Ta2Nb5VN8 (P3m1)

The starting structure is that of NbN (P6_3mc), with 1/8 of the Nb replaced by V and 1/4 of the Nb replaced by Ta in one ordered arrangement.

Method
We optimised the atoms and lattice with plane-wave r2SCAN in our DFT code, keeping the symmetry. For comparison we relaxed it with PBE (our DFT code) and the machine-learned potential PET-MAD-S 1.6.

Computing times, on virtual CPUs of a shared Intel Xeon (Granite Rapids) server
Method | k-points | One run
r2SCAN (our DFT code) | 12×12×2 | 2.5 min on 2 CPUs
r2SCAN (VASP) | 12×12×2 | not given
PBE (our DFT code) | 12×12×2 | 2.7 min on 1 CPU
PET-MAD-S 1.6 | n/a | under 1 s on 1 CPU
One run is the wall time to compute the 16-atom cell from scratch, at fixed geometry with those k-points, plus any analysis of its bands, orbitals and charges, which differs between methods.

A machine-learned potential finds that this structure, once disturbed, distorts and gains at least 34 meV per atom. The density of states is a broadened average over interpolated bands, and can be 20% or more from the value at the Fermi level itself.

Structure
The crystal is trigonal (P3m1). Its primitive cell in POSCAR format:
Ta2Nb5VN8
1.0
3.1483 0 0
-1.5741 2.7265 0
0 0 23.7734
N V Nb Ta
8 1 5 2
Direct
0.3333 0.6667 0.0916
0.6667 0.3333 0.2169
0.3333 0.6667 0.3444
0.6667 0.3333 0.4759
0.3333 0.6667 0.5799
0.6667 0.3333 0.7078
0.3333 0.6667 0.837
0.6667 0.3333 0.9615
0.3333 0.6667 0.5019
0.3333 0.6667 0.0079
0.3333 0.6667 0.2626
0.6667 0.3333 0.3903
0.6667 0.3333 0.6253
0.3333 0.6667 0.7528
0.6667 0.3333 0.1346
0.6667 0.3333 0.8795

Properties
Property | Method and value
Formation energy (eV/atom) | r2SCAN gives −0.913, PBE gives −0.761, PET-MAD-S 1.6 gives −0.949
Volume per atom (Å³) | r2SCAN gives 12.75, PBE gives 12.89, PET-MAD-S 1.6 gives 12.72
Bulk modulus (GPa) | PET-MAD-S 1.6 gives 226
Density of states within 0.4 eV of E_F (states/eV per atom) | r2SCAN gives 0.35, PBE gives 0.41

It has no band gap in r2SCAN, and the states at the Fermi level are mainly Nb d and V d.

Stability
At 0 K, PET-MAD-S 1.6 finds no imaginary vibration in a supercell of 64 atoms.